Relaxed structures: SnSiO4

Biaxial strain was applied to SnSiO4 in the (010) plane. Positive strain is tensile. Indices refer to the conventional cell of the ordered crystal (Cmmm). On the tetragonal axes of the simpler crystal in which Si and Sn aren't told apart, (010) is of the type {110}. The atoms and the rest of the lattice relaxed, so that the only stress is the imposed one.

SnSiO4 (Cmmm), -1% biaxial strain in the (010) plane, relaxed in PBEsol (VASP):
{"group": "Cmmm", "cell": {"a": 6.213, "b": 6.452, "c": 2.927}, "sites": [["O", "4h", 0.2196, 0, 0.5], ["O", "4i", 0, 0.3228, 0], ["Si", "2c", 0, 0.5, 0.5], ["Sn", "2a", 0, 0, 0]]}

SnSiO4 (Cmmm), -0.5% biaxial strain in the (010) plane, relaxed in PBEsol (VASP):
{"group": "Cmmm", "cell": {"a": 6.244, "b": 6.444, "c": 2.942}, "sites": [["O", "4h", 0.2195, 0, 0.5], ["O", "4i", 0, 0.3229, 0], ["Si", "2c", 0, 0.5, 0.5], ["Sn", "2a", 0, 0, 0]]}

SnSiO4 (Cmmm), +1% biaxial strain in the (010) plane, other dimensions held, relaxed in PBEsol (VASP):
{"group": "Cmmm", "cell": {"a": 6.338, "b": 6.437, "c": 2.986}, "sites": [["O", "4h", 0.2191, 0, 0.5], ["O", "4i", 0, 0.3233, 0], ["Si", "2c", 0, 0.5, 0.5], ["Sn", "2a", 0, 0, 0]]}
